Monoclinic Hf3Zr3Al2C2 from first principles

This crystal was derived from Zr3AlC (Cmcm) by replacing 50% of the Zr by Hf in an ordered pattern.

r2SCAN: meta-GGA DFT (our DFT code), gave the structure
HSE06: hybrid DFT (our DFT code), at the r2SCAN geometry
PBEsol: plane-wave DFT (our DFT code), relaxed for itself
PET-OMat-S: machine-learned potential, relaxed for itself

Computing times, on virtual CPUs of a shared AMD EPYC server
Method | k-points | One run
r2SCAN (our DFT code) | 10×10×4 | 3.7 min on 1 CPU
r2SCAN (GPAW) | 10×10×4 | not given
PBEsol (our DFT code) | 10×10×4 | 2.2 min on 1 CPU
v2-sregTM (VASP) | 10×10×4 | not given
r2SCAN+SOC (our DFT code) | 10×10×4 | 2.2 min on 6 CPUs
HSE06 (our DFT code) | 10×10×4 | 1.7 min on 12 CPUs
HSE12s (our DFT code) | 10×10×4 | 2.2 min on 12 CPUs
PET-OMat-S | n/a | under 1 s on 1 CPU
One run is the wall time to compute the 10-atom cell from scratch, at fixed geometry with those k-points, plus any analysis of its bands, orbitals and charges, which differs between methods.

The formation energy's elemental references include diamond-cubic C. HSE06 tends to make a metal's bands too wide and its moments too large, so a GGA is often nearer to measurement. The density of states is a broadened average over interpolated bands, and can be 20% or more from the value at the Fermi level itself.

data_Hf3Zr3Al2C2
_symmetry_space_group_name_H-M 'Cm'
_symmetry_Int_Tables_number 8
_cell_length_a 11.528
_cell_length_b 3.375
_cell_length_c 9.115
_cell_angle_alpha 90
_cell_angle_beta 90.04
_cell_angle_gamma 90
loop_
_atom_site_label
_atom_site_fract_x
_atom_site_fract_y
_atom_site_fract_z
C1 0.0022 0 0.0008
C2 0.9996 0 0.5003
Al1 0.7502 0 0.7482
Al2 0.2487 0 0.2512
Zr1 0.0433 0 0.7497
Zr2 0.9574 0 0.2502
Zr3 0.3708 0 0.9591
Hf1 0.6287 0 0.0408
Hf2 0.6279 0 0.4599
Hf3 0.3712 0 0.5399

Property | r2SCAN | HSE06 | PBEsol | PET-OMat-S
Formation energy (eV/atom) | −0.710 | n/a | −0.635 | −0.632
Volume per atom (Å³) | 17.73 | n/a | 17.33 | 17.71
Bulk modulus (GPa) | n/a | n/a | n/a | 132
Density of states within 0.4 eV of E_F (states/eV per atom) | 0.57 | 0.45 | 0.66 | n/a

It has no band gap in r2SCAN, and the states at the Fermi level are mainly Hf d and Zr d. It has none in HSE06 or HSE12s either.

At 0 K, PET-OMat-S finds no imaginary vibration in a supercell of 40 atoms.